GaB3N3As (P3m1)

This crystal was built from GaAl3N3As (P3m1; itself made from AlN by substitution) by replacing Al by In, then replacing In by B.

How was it computed?
We optimised the atoms and lattice with plane-wave r2SCAN in VASP, keeping the symmetry. For comparison we relaxed it with PBEsol (VASP).

Computing times, on virtual CPUs of a shared Intel Xeon server
Method | k-points | One run
r2SCAN (VASP) | 13×13×4 | not given
PBEsol (VASP) | 13×13×4 | not given
MS2 (GPAW) | 13×13×4 | 8.7 min on 2 CPUs
TASK (VASP) | 13×13×4 | not given
HSE06 (VASP) | 12×12×4 | not given
One run is the wall time to compute the 8-atom cell from scratch, at fixed geometry with those k-points, plus any analysis of its bands, orbitals and charges, which differs between methods. HSE06 (VASP) takes its exact exchange from every second k-point along each axis.

A machine-learned potential finds that this structure, once disturbed, distorts and gains at least 307 meV per atom. The hardness isn't simulated, but is estimated as 0.151 times the shear modulus, by Teter's empirical rule. In tests on known covalent crystals, that was typically within 20% of the measured hardness, and at times 50% off. It leaves out the hardening of real samples by alloying, dopants and other defects.

Where are the atoms?
{"space_group": "P3m1 (No. 156)", "abc_angstrom": [2.949, 2.949, 9.78], "angles": [90, 90, 120], "sites": [["N", "1c", 0.6667, 0.3333, 0.4085], ["N", "1b", 0.3333, 0.6667, 0.199], ["N", "1b", 0.3333, 0.6667, 0.6875], ["B", "1c", 0.6667, 0.3333, 0.2537], ["B", "1c", 0.6667, 0.3333, 0.7373], ["B", "1b", 0.3333, 0.6667, 0.0387], ["Ga", "1b", 0.3333, 0.6667, 0.4874], ["As", "1c", 0.6667, 0.3333, 0.948]]}

What is known of its stability?
At 0 K, PBEsol finds no imaginary vibration at the zone centre, though the machine-learned potential SevenNet-l3i5 finds it unstable, with imaginary vibration at the zone centre (down to 338i cm⁻¹).

What does the calculation predict?
Property | Method and value
Formation energy (eV/atom) | r2SCAN gives −0.229, PBEsol gives −0.241
Volume per atom (Å³) | r2SCAN gives 9.21, PBEsol gives 9.10
Bulk modulus (GPa) | r2SCAN gives 219, PBEsol gives 216
Vickers hardness estimate (GPa) | r2SCAN gives 16.1, PBEsol gives 17.2

It has no band gap in r2SCAN.